Relaxed structures: HfSiO4

Biaxial strain was applied to HfSiO4 in the (100) plane. Positive strain is tensile. Indices refer to the conventional cell of the ordered crystal (Cmmm). On the tetragonal axes of the simpler crystal in which Hf and Si aren't told apart, (100) is of the type {110}. The atoms and the rest of the lattice relaxed, so that the only stress is the imposed one.

HfSiO4 (Cmmm), -2.4% biaxial strain in the (100) plane, relaxed in PBE (VASP):
{"group": "Cmmm", "cell": {"a": 6.406, "b": 6.454, "c": 2.9}, "sites": [["Hf", "2c", 0, 0.5, 0.5], ["O", "4h", 0.1784, 0, 0.5], ["O", "4i", 0, 0.2781, 0], ["Si", "2a", 0, 0, 0]]}

HfSiO4 (Cmmm), -1.2% biaxial strain in the (100) plane, relaxed in PBE (VASP):
{"group": "Cmmm", "cell": {"a": 6.413, "b": 6.484, "c": 2.936}, "sites": [["Hf", "2c", 0, 0.5, 0.5], ["O", "4g", 0.2212, 0.5, 0], ["O", "4j", 0, 0.1786, 0.5], ["Si", "2a", 0, 0, 0]]}

HfSiO4 (Cmmm), +1.2% biaxial strain in the (100) plane, relaxed in PBE (VASP):
{"group": "Cmmm", "cell": {"a": 6.33, "b": 6.642, "c": 3.007}, "sites": [["Hf", "2c", 0, 0.5, 0.5], ["O", "4g", 0.2198, 0.5, 0], ["O", "4j", 0, 0.1788, 0.5], ["Si", "2a", 0, 0, 0]]}

HfSiO4 (Cmmm), +2.4% biaxial strain in the (100) plane, relaxed in PBE (VASP):
{"group": "Cmmm", "cell": {"a": 6.288, "b": 6.721, "c": 3.043}, "sites": [["Hf", "2c", 0, 0.5, 0.5], ["O", "4g", 0.2191, 0.5, 0], ["O", "4j", 0, 0.1788, 0.5], ["Si", "2a", 0, 0, 0]]}

HfSiO4 (Cmmm), +2.4% biaxial strain in the (100) plane, other dimensions held, relaxed in PBE (VASP):
{"group": "Cmmm", "cell": {"a": 6.371, "b": 6.721, "c": 3.043}, "sites": [["Hf", "2c", 0, 0.5, 0.5], ["O", "4g", 0.2187, 0.5, 0], ["O", "4j", 0, 0.1784, 0.5], ["Si", "2a", 0, 0, 0]]}
